Tetragonal Sn3GeS8 from first principles

This crystal was modelled from GeS2 (P42/nmc) by replacing 75% of the Ge by Sn in an ordered pattern.

How was it computed?
PBE+D3(BJ): plane-wave DFT, gave the structure
PET-OMat-S+D3(BJ): machine-learned potential, relaxed for itself
r2SCAN+D3(BJ)-ATM: meta-GGA DFT, relaxed for itself

Computing times, on virtual CPUs of a shared Intel Xeon (Granite Rapids) server
Method | k-points | One run
PBE+D3(BJ) | 5×5×5 | 2.6 min on 1 CPU
r2SCAN+D3(BJ)-ATM | 5×5×5 | 68 s on 1 CPU
PET-OMat-S+D3(BJ) | n/a | under 1 s on 1 CPU
One run is the wall time to compute the 12-atom cell from scratch, at fixed geometry with those k-points, plus any analysis of its bands, orbitals and charges, which differs between methods.

The formation energy's elemental references include the S8 molecule.

Where are the atoms?
The crystal is tetragonal (I-42m). Its primitive cell in extended XYZ format, in Å:
12
Lattice="-3.6958 3.6958 0 -3.6958 -3.6958 0 3.6958 0 10.8094" pbc="T T T"
S 0.121 1.848 9.355
S -0.121 -1.848 9.355
S -3.686 -1.848 3.845
S -3.706 1.848 3.845
S 1.848 -0.01 6.965
S -1.848 0.01 6.965
S -5.544 -0.121 1.454
S -1.848 0.121 1.454
Sn 0 0 5.405
Sn -3.696 0 5.405
Sn -1.848 -1.848 0
Ge -1.848 1.848 0

What is known of its stability?
At 0 K, PBE+D3(BJ) finds no imaginary vibration at the zone centre. Its PBE+D3(BJ) energy of mixing from GeS2 and SnS2 in the P42/nmc structure is +4 meV/atom.

What does the calculation predict?
Property | PBE+D3(BJ) | PET-OMat-S+D3(BJ) | r2SCAN+D3(BJ)-ATM
Band gap (eV) | 0.91 | n/a | 1.35
Formation energy (eV/atom) | −0.421 | −0.426 | n/a
Volume per atom (Å³) | 24.61 | 24.41 | 25.17
Mean static permittivity | n/a | n/a | 9.6

In PBE+D3(BJ) the gap is indirect; the valence edge is mainly S p; the conduction edge is mainly S p and Sn s.